Tetragonal LiTl3Ga3Bi from first principles

The starting structure is that of Ga3Bi (Pm-3m), with half of the Ga replaced by Tl and half of the Bi replaced by Li in one ordered arrangement.

How was it computed?
The geometry is from PBEsol (GPAW, 550 eV cutoff) under symmetry constraints. Values from the machine-learned potential SevenNet-0 follow a separate relaxation.

Computing times, on virtual CPUs of a shared server
Method | k-points | One run
PBEsol (GPAW) | 8×8×5 | 1.8 min on 6 CPUs
r2SCAN (VASP) | 8×8×5 | not given
SevenNet-0 | n/a | under 1 s on 1 CPU
One run is the wall time to compute the 8-atom cell from scratch, at fixed geometry with those k-points, plus any analysis of its bands, orbitals and charges, which differs between methods.

The density of states is a broadened average over interpolated bands, and can be 20% or more from the value at the Fermi level itself. The k-mesh alone can make changes of about 3% in the density of states, so its trend here is hardly resolved.

Where are the atoms?
Tetragonal, P4mm (No. 99), with a = 4.879 Å, c = 7.870 Å
Li 1a (0, 0, 0.970)
Ga 1b (1/2, 1/2, 0.952), 2c (0, 1/2, 0.787)
Tl 2c (0, 1/2, 0.212), 1b (1/2, 1/2, 0.521)
Bi 1a (0, 0, 0.560)

What does the calculation predict?
Property | Method and value
Formation energy (eV/atom) | PBEsol gives −0.050, SevenNet-0 gives −0.072
Volume per atom (Å³) | PBEsol gives 23.41, SevenNet-0 gives 25.21
Density of states at E_F (states/eV per atom) | PBEsol gives 0.26

It has no band gap in PBEsol. With 11×11×7 k-points in place of 8×8×5, PBEsol gives a density of states at E_F of 0.30 states/eV per atom.

What is known of its stability?
At 0 K, SevenNet-0 finds a vibration that is very soft or unstable.